Orthorhombic K2CaCdBiSb from first principles

K2CaCdBiSb was derived from K2CaCdSb2 (P-4m2) by replacing 50% of the Sb by Bi in an ordered pattern.

HSE06: hybrid DFT (our DFT code), gave the structure
r2SCAN: meta-GGA DFT (our DFT code), relaxed for itself
PET-MAD-S 1.6: machine-learned potential, relaxed for itself

Computing times, on virtual CPUs of a shared AMD EPYC server
Method | k-points | One run
HSE06 (our DFT code) | 3×3×3 | 2.2 min on 2 CPUs
r2SCAN (our DFT code) | 4×4×4 | 2.2 min on 1 CPU
mBJ (VASP) | 4×4×4 | not given
mTASK (VASP) | 4×4×4 | not given
HISS (our DFT code) | 2×2×2 | 85 s on 1 CPU
PET-MAD-S 1.6 | n/a | under 1 s on 1 CPU
One run is the wall time to compute the 12-atom cell from scratch, at fixed geometry with those k-points, plus any analysis of its bands, orbitals and charges, which differs between methods. Semilocal runs correct the energies, forces and stresses of HSE06 (our DFT code) and HISS (our DFT code) for a coarse k-mesh, and a single run's time leaves them out.

Spin-orbit coupling is left out of the properties listed below, though the crystal holds Bi and Sb.

Property | HSE06 | r2SCAN | PET-MAD-S 1.6
Band gap (eV) | 0.94 | 0.82 | n/a
Formation energy (eV/atom) | −0.687 | −0.747 | −0.761
Volume per atom (Å³) | 35.93 | 35.62 | 35.58
Bulk modulus (GPa) | n/a | n/a | 20
Harmonic-mean electron mass (m_e) | n/a | 0.111 | n/a
Shear modulus (GPa) | n/a | n/a | 13

In HSE06 the gap is direct in this ordered cell. mTASK in the program VASP disagrees on the band gap, giving 1.86 eV. LDA in the program GPAW disagrees on the band gap, giving 0.31 eV.

At 0 K, HSE06 finds no imaginary vibration at the zone centre.

The crystal is orthorhombic (I212121). Its primitive cell in extended XYZ format, in Å:
12
Lattice="-5.0349 0 -5.0349 -5.032 0 5.032 5.0335 8.5082 0.0014" pbc="T T T"
K -5.033 2.976 2.515
K -5.034 3.036 -2.518
K 2.517 5.532 0.001
K -2.517 5.472 -0.001
Ca -5.033 0 -5.033
Ca -5.035 0 -0.003
Cd -2.534 0 2.498
Cd -2.5 0 -2.5
Bi -0.001 6.657 -2.517
Bi -7.55 1.852 -0.002
Sb 0.001 6.743 2.517
Sb -2.517 1.766 -0.001